Relaxed structures: Al2O3

In Al2O3, every Al atom was replaced by Ga or In. Each began in the structure of Al2O3, and the atoms and the lattice relaxed within its symmetry.

Al2O3 (R-3), relaxed in PBEsol (VASP):
{"group": "R-3", "cell": {"a": 4.816, "c": 13.441}, "sites": [["Al", "3a", 0, 0, 0], ["Al", "3b", 0, 0, 0.5], ["Al", "6c", 0, 0, 0.3066], ["O", "18f", 0.0127, 0.3124, 0.5917]]}

Ga2O3 (R-3), relaxed in PBE (CP2K):
{"group": "R-3", "cell": {"a": 5.117, "c": 14.133}, "sites": [["Ga", "3a", 0, 0, 0], ["Ga", "3b", 0, 0, 0.5], ["Ga", "6c", 0, 0, 0.2997], ["O", "18f", 0.0145, 0.702, 0.5917]]}

In2O3 (R-3), relaxed in PBEsol (VASP):
{"group": "R-3", "cell": {"a": 5.555, "c": 15.18}, "sites": [["In", "3a", 0, 0, 0], ["In", "3b", 0, 0, 0.5], ["In", "6c", 0, 0, 0.2987], ["O", "18f", 0.0184, 0.3076, 0.5935]]}

In2O3 (R-3), relaxed in PBE (CP2K):
{"group": "R-3", "cell": {"a": 5.648, "c": 15.446}, "sites": [["In", "3a", 0, 0, 0], ["In", "3b", 0, 0, 0.5], ["In", "6c", 0, 0, 0.2982], ["O", "18f", 0.018, 0.711, 0.5939]]}

Ga2O3 (R-3), held on the lattice of Al2O3, relaxed in PBEsol (VASP):
{"group": "R-3", "cell": {"a": 4.816, "c": 13.441}, "sites": [["Ga", "3a", 0, 0, 0], ["Ga", "3b", 0, 0, 0.5], ["Ga", "6c", 0, 0, 0.2973], ["O", "18f", 0.0138, 0.3671, 0.2549]]}
